LaIrAl (Pnma)

The starting structure is a calculated one from the Alexandria database (agm002329396).

We optimised the atoms and lattice with plane-wave r2SCAN in our DFT code, keeping the symmetry. We then ran the hybrid HSE06 (our DFT code) on the result. For comparison we relaxed it with PBEsol (our DFT code) and the machine-learned potential PET-OMAD-S.

Computing times, on virtual CPUs of a shared AMD EPYC server
Method | k-points | One run
r2SCAN (our DFT code) | 5×8×4 | 1.7 min on 1 CPU
r2SCAN (VASP) | 5×8×4 | not given
PBEsol (our DFT code) | 5×8×4 | 71 s on 1 CPU
r2SCAN+SOC (our DFT code) | 5×8×4 | 1.9 min on 4 CPUs
HSE06 (our DFT code) | 5×8×4 | 90 s on 8 CPUs
PET-OMAD-S | n/a | under 1 s on 1 CPU
One run is the wall time to compute the 12-atom cell from scratch, at fixed geometry with those k-points, plus any analysis of its bands, orbitals and charges, which differs between methods.

HSE06 tends to make a metal's bands too wide and its moments too large, so a GGA is often nearer to measurement. The density of states is a broadened average over interpolated bands, and can be 20% or more from the value at the Fermi level itself.

The crystal is orthorhombic (Pnma). Its primitive cell in fractional coordinates:
a, b, c = 7.186, 4.271, 8.222 Å; α, β, γ = 90°, 90°, 90°
Al 0.6308 0.25 0.0583
Al 0.3692 0.75 0.9417
Al 0.8692 0.75 0.5583
Al 0.1308 0.25 0.4417
La 0.5371 0.25 0.6813
La 0.4629 0.75 0.3187
La 0.9629 0.75 0.1813
La 0.0371 0.25 0.8187
Ir 0.7758 0.25 0.3847
Ir 0.2242 0.75 0.6153
Ir 0.7242 0.75 0.8847
Ir 0.2758 0.25 0.1153

At 0 K, PBEsol finds no imaginary vibration at the zone centre.

Property | r2SCAN | HSE06 | PBEsol | PET-OMAD-S
Formation energy (eV/atom) | −0.890 | n/a | −0.793 | −0.820
Volume per atom (Å³) | 21.03 | n/a | 20.39 | 20.50
Bulk modulus (GPa) | n/a | n/a | 110 | 101
Density of states within 0.4 eV of E_F (states/eV per atom) | 0.57 | 0.48 | 0.59 | n/a
Shear modulus (GPa) | n/a | n/a | 31 | 20
Debye temperature from elasticity (K) | n/a | n/a | 219 | 178
Highest phonon at Γ (cm⁻¹) | n/a | n/a | 287 | 272

It has no band gap in r2SCAN. It has none in HSE06 either.